Cubic CaAuSb from first principles

CaAuSb was built from CaAuBi (F-43m) by replacing Bi by Sb.

Method
We optimised the atoms and lattice with plane-wave PBEsol in VASP, keeping the symmetry. For comparison we relaxed it with the machine-learned potential PET-OMAD-S and LDA (ABINIT).

Computing times, on virtual CPUs of a shared Intel Xeon server
Method | k-points | One run
PBEsol (VASP) | 9×9×9 | not given
LDA (ABINIT) | 9×9×9 | 3.1 min on 2 CPUs
r2SCAN+D3(BJ) (GPAW) | 9×9×9 | not given
HSE06 (VASP) | 5×5×5 | not given
PET-OMAD-S | n/a | under 1 s on 1 CPU
One run is the wall time to compute the 3-atom cell from scratch, at fixed geometry with those k-points, plus any analysis of its bands, orbitals and charges, which differs between methods.

The thermal expansion is from quasi-harmonic theory to first order, for the perfect crystal. Against 85 measured crystals, PBEsol's mean coefficient was typically 8% off in insulators and 12% in metals, mostly too low, and one time in ten a quarter off or more. The phonons were computed in supercells, with k-meshes of their own and a smearing of 0.3 eV. The learned potential's expansion is only a rough guide: typically 10% off PBEsol's, and at times a third or more. A metal's electrons add a small part, which the learned potential leaves out. The heat capacity is that of harmonic phonons and any free electrons at the static lattice, with the work of expansion. Against 97 measured crystals, PBEsol's heat capacity was typically 1.5% off, and one time in ten 5% or more.

Structure
The crystal is cubic (F-43m). Its primitive cell in POSCAR format:
CaAuSb
1.0
0 3.3526 3.3526
3.3526 0 3.3526
3.3526 3.3526 0
Ca Au Sb
1 1 1
Direct
0 0 0
0.25 0.25 0.25
0.5 0.5 0.5

Stability
At 0 K, PBEsol finds no imaginary vibration at the zone centre.

Properties
Method | Formation energy (eV/atom) | Volume per atom (Å³) | Mean linear thermal expansion coefficient at 300 K (10⁻⁶/K) | Heat capacity at constant pressure at 300 K (J/(K·mol of atoms))
PBEsol | −0.829 | 25.12 | 15.8 | 24.8
PET-OMAD-S | −0.828 | 25.10 | 15.6 | 24.7
LDA | −0.882 | 24.24 | n/a | n/a

It has no band gap in PBEsol.